Relaxed structures: Ti2TaGe

In Ti2TaGe, one Ge atom in 8 was replaced by In or Pb. All runs used one cell of 32 atoms, in which the atoms and the lattice relaxed.

Ti2TaGe (P4/mmm), relaxed in HSE06:
{"group": "P4/mmm", "cell": {"a": 3.336, "c": 5.858}, "sites": [["Ge", "1d", 0.5, 0.5, 0.5], ["Ta", "1c", 0.5, 0.5, 0], ["Ti", "2g", 0, 0, 0.2584]]}

Ti2TaGe (P4/mmm), relaxed in HSE03:
{"group": "P4/mmm", "cell": {"a": 3.34, "c": 5.856}, "sites": [["Ge", "1d", 0.5, 0.5, 0.5], ["Ta", "1c", 0.5, 0.5, 0], ["Ti", "2g", 0, 0, 0.2586]]}

In substituting for Ge in Ti2TaGe (P4/mmm), 1 in 8, relaxed in r2SCAN:
{"group": "I4/mmm", "cell": {"a": 9.468, "c": 11.838}, "sites": [["Ge", "2b", 0, 0, 0.5], ["Ge", "4c", 0, 0.5, 0], ["Ge", "8h", 0.246, 0.246, 0], ["In", "2a", 0, 0, 0], ["Ta", "4d", 0, 0.5, 0.25], ["Ta", "4e", 0, 0, 0.2545], ["Ta", "8f", 0.25, 0.25, 0.25], ["Ti", "16n", 0, 0.2505, 0.3806], ["Ti", "16n", 0, 0.2545, 0.1254]]}

In substituting for Ge in Ti2TaGe (P4/mmm), 1 in 8, relaxed in PBEsol:
{"group": "I4/mmm", "cell": {"a": 9.39, "c": 11.719}, "sites": [["Ge", "2b", 0, 0, 0.5], ["Ge", "4c", 0, 0.5, 0], ["Ge", "8h", 0.2465, 0.2465, 0], ["In", "2a", 0, 0, 0], ["Ta", "4d", 0, 0.5, 0.25], ["Ta", "4e", 0, 0, 0.2547], ["Ta", "8f", 0.25, 0.25, 0.25], ["Ti", "16n", 0, 0.2504, 0.3808], ["Ti", "16n", 0, 0.2545, 0.1249]]}

In substituting for Ge in Ti2TaGe (P4/mmm), 1 in 8, relaxed in r2SCAN+SOC:
{"group": "I4/mmm", "cell": {"a": 9.451, "c": 11.854}, "sites": [["Ge", "2b", 0, 0, 0.5], ["Ge", "4c", 0, 0.5, 0], ["Ge", "8h", 0.246, 0.246, 0], ["In", "2a", 0, 0, 0], ["Ta", "4d", 0, 0.5, 0.25], ["Ta", "4e", 0, 0, 0.2543], ["Ta", "8f", 0.25, 0.25, 0.25], ["Ti", "16n", 0, 0.2505, 0.3808], ["Ti", "16n", 0, 0.2544, 0.1253]]}

In substituting for Ge in Ti2TaGe (P4/mmm), 1 in 8, relaxed in HSE06:
{"group": "I4/mmm", "cell": {"a": 9.447, "c": 11.858}, "sites": [["Ge", "2b", 0, 0, 0.5], ["Ge", "4c", 0, 0.5, 0], ["Ge", "8h", 0.2458, 0.2458, 0], ["In", "2a", 0, 0, 0], ["Ta", "4d", 0, 0.5, 0.25], ["Ta", "4e", 0, 0, 0.2541], ["Ta", "8f", 0.25, 0.25, 0.25], ["Ti", "16n", 0, 0.2506, 0.38], ["Ti", "16n", 0, 0.2542, 0.1261]]}

In substituting for Ge in Ti2TaGe (P4/mmm), 1 in 8, relaxed in HSE03:
{"group": "I4/mmm", "cell": {"a": 9.458, "c": 11.855}, "sites": [["Ge", "2b", 0, 0, 0.5], ["Ge", "4c", 0, 0.5, 0], ["Ge", "8h", 0.2459, 0.2459, 0], ["In", "2a", 0, 0, 0], ["Ta", "4d", 0, 0.5, 0.25], ["Ta", "4e", 0, 0, 0.2542], ["Ta", "8f", 0.25, 0.25, 0.25], ["Ti", "16n", 0, 0.2505, 0.38], ["Ti", "16n", 0, 0.2543, 0.126]]}

Pb substituting for Ge in Ti2TaGe (P4/mmm), 1 in 8, relaxed in r2SCAN:
{"group": "I4/mmm", "cell": {"a": 9.501, "c": 11.803}, "sites": [["Ge", "2b", 0, 0, 0.5], ["Ge", "4c", 0, 0.5, 0], ["Ge", "8h", 0.2484, 0.2484, 0], ["Pb", "2a", 0, 0, 0], ["Ta", "4d", 0, 0.5, 0.25], ["Ta", "4e", 0, 0, 0.2551], ["Ta", "8f", 0.25, 0.25, 0.25], ["Ti", "16n", 0, 0.2505, 0.3803], ["Ti", "16n", 0, 0.2561, 0.1243]]}

Pb substituting for Ge in Ti2TaGe (P4/mmm), 1 in 8, relaxed in PBEsol:
{"group": "I4/mmm", "cell": {"a": 9.422, "c": 11.689}, "sites": [["Ge", "2b", 0, 0, 0.5], ["Ge", "4c", 0, 0.5, 0], ["Ge", "8h", 0.2485, 0.2485, 0], ["Pb", "2a", 0, 0, 0], ["Ta", "4d", 0, 0.5, 0.25], ["Ta", "4e", 0, 0, 0.2555], ["Ta", "8f", 0.25, 0.25, 0.25], ["Ti", "16n", 0, 0.2505, 0.3807], ["Ti", "16n", 0, 0.2561, 0.1241]]}

Pb substituting for Ge in Ti2TaGe (P4/mmm), 1 in 8, relaxed in r2SCAN+SOC:
{"group": "I4/mmm", "cell": {"a": 9.485, "c": 11.812}, "sites": [["Ge", "2b", 0, 0, 0.5], ["Ge", "4c", 0, 0.5, 0], ["Ge", "8h", 0.2486, 0.2486, 0], ["Pb", "2a", 0, 0, 0], ["Ta", "4d", 0, 0.5, 0.25], ["Ta", "4e", 0, 0, 0.255], ["Ta", "8f", 0.25, 0.25, 0.25], ["Ti", "16n", 0, 0.2504, 0.3804], ["Ti", "16n", 0, 0.2559, 0.124]]}

Pb substituting for Ge in Ti2TaGe (P4/mmm), 1 in 8, relaxed in HSE06:
{"group": "I4/mmm", "cell": {"a": 9.478, "c": 11.811}, "sites": [["Ge", "2b", 0, 0, 0.5], ["Ge", "4c", 0, 0.5, 0], ["Ge", "8h", 0.2487, 0.2487, 0], ["Pb", "2a", 0, 0, 0], ["Ta", "4d", 0, 0.5, 0.25], ["Ta", "4e", 0, 0, 0.2546], ["Ta", "8f", 0.25, 0.25, 0.25], ["Ti", "16n", 0, 0.2503, 0.3796], ["Ti", "16n", 0, 0.2558, 0.1244]]}

Pb substituting for Ge in Ti2TaGe (P4/mmm), 1 in 8, relaxed in HSE03:
{"group": "I4/mmm", "cell": {"a": 9.488, "c": 11.812}, "sites": [["Ge", "2b", 0, 0, 0.5], ["Ge", "4c", 0, 0.5, 0], ["Ge", "8h", 0.2486, 0.2486, 0], ["Pb", "2a", 0, 0, 0], ["Ta", "4d", 0, 0.5, 0.25], ["Ta", "4e", 0, 0, 0.2547], ["Ta", "8f", 0.25, 0.25, 0.25], ["Ti", "16n", 0, 0.2503, 0.3796], ["Ti", "16n", 0, 0.2559, 0.1245]]}
